Relaxed structures: SnSiC2

A uniaxial stress strained SnSiC2 along [11-20]. Positive strain is tensile. Indices refer to the conventional cell of the ordered crystal (P63mc). The atoms and the rest of the lattice relaxed, so that the only stress is the imposed one.

SnSiC2 (P63mc), -1.5% uniaxial strain along [11-20], relaxed in PBEsol (GPAW):
{"group": "Cmc2_1", "cell": {"a": 3.271, "b": 5.774, "c": 10.943}, "sites": [["C", "4a", 0, 0.0003, 0.9841], ["C", "4a", 0, 0.3306, 0.2627], ["Si", "4a", 0, 0.002, 0.8148], ["Sn", "4a", 0, 0.3309, 0.0624]]}

SnSiC2 (P63mc), -0.75% uniaxial strain along [11-20], relaxed in PBEsol (GPAW):
{"group": "Cmc2_1", "cell": {"a": 3.295, "b": 5.763, "c": 10.934}, "sites": [["C", "4a", 0, 0.0002, 0.9843], ["C", "4a", 0, 0.332, 0.2628], ["Si", "4a", 0, 0.001, 0.8148], ["Sn", "4a", 0, 0.3321, 0.0622]]}

SnSiC2 (P63mc), +0.75% uniaxial strain along [11-20], relaxed in PBEsol (GPAW):
{"group": "Cmc2_1", "cell": {"a": 3.345, "b": 5.739, "c": 10.915}, "sites": [["C", "4a", 0, 0.0002, 0.9846], ["C", "4a", 0, 0.3347, 0.7629], ["Si", "4a", 0, 0.0011, 0.8147], ["Sn", "4a", 0, 0.3346, 0.5618]]}

SnSiC2 (P63mc), +1.5% uniaxial strain along [11-20], relaxed in PBEsol (GPAW):
{"group": "Cmc2_1", "cell": {"a": 3.37, "b": 5.728, "c": 10.905}, "sites": [["C", "4a", 0, 0.0003, 0.9848], ["C", "4a", 0, 0.3361, 0.7629], ["Si", "4a", 0, 0.0022, 0.8147], ["Sn", "4a", 0, 0.3358, 0.5616]]}

SnSiC2 (P63mc), +1.5% uniaxial strain along [11-20], other dimensions held, relaxed in PBEsol (GPAW):
{"group": "Cmc2_1", "cell": {"a": 3.37, "b": 5.751, "c": 10.924}, "sites": [["C", "4a", 0, 0.0003, 0.9848], ["C", "4a", 0, 0.3355, 0.7629], ["Si", "4a", 0, 0.0017, 0.8147], ["Sn", "4a", 0, 0.3352, 0.5615]]}
